Relaxed structures: LiLa2NbO6

In LiLa2NbO6, every La atom was replaced by Al or Bi. Each began in the structure of LiLa2NbO6, and the atoms and the lattice relaxed within its symmetry.

LiLa2NbO6 (R3), relaxed in BEEF-vdW (VASP):
{"group": "R3", "cell": {"a": 5.737, "c": 13.671}, "sites": [["La", "3a", 0, 0, 0.2501], ["La", "3a", 0, 0, 0.7526], ["Li", "3a", 0, 0, 0.0042], ["Nb", "3a", 0, 0, 0.5055], ["O", "9b", 0.0193, 0.5961, 0.2573], ["O", "9b", 0.0886, 0.346, 0.093]]}

LiLa2NbO6 (R3), relaxed in PBE0 (VASP):
{"group": "R3", "cell": {"a": 5.681, "c": 13.553}, "sites": [["La", "3a", 0, 0, 0.2475], ["La", "3a", 0, 0, 0.7486], ["Li", "3a", 0, 0, 0.0034], ["Nb", "3a", 0, 0, 0.5049], ["O", "9b", 0.0233, 0.598, 0.2585], ["O", "9b", 0.0898, 0.3451, 0.0945]]}

LiLa2NbO6 (R3), relaxed in HSE06 (VASP):
{"group": "R3", "cell": {"a": 5.682, "c": 13.594}, "sites": [["La", "3a", 0, 0, 0.2461], ["La", "3a", 0, 0, 0.7466], ["Li", "3a", 0, 0, 0.0028], ["Nb", "3a", 0, 0, 0.5047], ["O", "9b", 0.0247, 0.5995, 0.2591], ["O", "9b", 0.0895, 0.3445, 0.0952]]}

LiAl2NbO6 (R3), relaxed in HSE06 (VASP):
{"group": "R3", "cell": {"a": 4.954, "c": 13.298}, "sites": [["Al", "3a", 0, 0, 0.211], ["Al", "3a", 0, 0, 0.7036], ["Li", "3a", 0, 0, 0.9853], ["Nb", "3a", 0, 0, 0.4976], ["O", "9b", 0.0311, 0.3412, 0.7804], ["O", "9b", 0.0651, 0.7101, 0.2749]]}

LiBi2NbO6 (R3), relaxed in LDA (GPAW):
{"group": "R3", "cell": {"a": 5.606, "c": 13.926}, "sites": [["Bi", "3a", 0, 0, 0.2818], ["Bi", "3a", 0, 0, 0.7745], ["Li", "3a", 0, 0, 0.0058], ["Nb", "3a", 0, 0, 0.5005], ["O", "9b", 0.089, 0.7152, 0.0637], ["O", "9b", 0.0929, 0.3349, 0.5609]]}

LiBi2NbO6 (R3), relaxed in BEEF-vdW (VASP):
{"group": "R3", "cell": {"a": 5.753, "c": 14.938}, "sites": [["Bi", "3a", 0, 0, 0.2889], ["Bi", "3a", 0, 0, 0.7789], ["Li", "3a", 0, 0, 0.0216], ["Nb", "3a", 0, 0, 0.4974], ["O", "9b", 0.0059, 0.4203, 0.2207], ["O", "9b", 0.0854, 0.7141, 0.0626]]}

LiBi2NbO6 (R3), relaxed in r2SCAN (VASP):
{"group": "R3", "cell": {"a": 5.686, "c": 14.291}, "sites": [["Bi", "3a", 0, 0, 0.2231], ["Bi", "3a", 0, 0, 0.7154], ["Li", "3a", 0, 0, 0.9921], ["Nb", "3a", 0, 0, 0.5008], ["O", "9b", 0.0013, 0.4272, 0.7742], ["O", "9b", 0.0398, 0.6161, 0.2698]]}

LiBi2NbO6 (R3), relaxed in PBE0 (VASP):
{"group": "R3", "cell": {"a": 5.684, "c": 14.513}, "sites": [["Bi", "3a", 0, 0, 0.2196], ["Bi", "3a", 0, 0, 0.7119], ["Li", "3a", 0, 0, 0.9846], ["Nb", "3a", 0, 0, 0.5026], ["O", "9b", 0.0414, 0.6167, 0.2704], ["O", "9b", 0.0934, 0.3345, 0.1111]]}

LiBi2NbO6 (R3), relaxed in HSE06 (VASP):
{"group": "R3", "cell": {"a": 5.686, "c": 14.559}, "sites": [["Bi", "3a", 0, 0, 0.2191], ["Bi", "3a", 0, 0, 0.7115], ["Li", "3a", 0, 0, 0.9835], ["Nb", "3a", 0, 0, 0.5029], ["O", "9b", 0.0414, 0.6168, 0.2705], ["O", "9b", 0.0929, 0.3348, 0.1116]]}
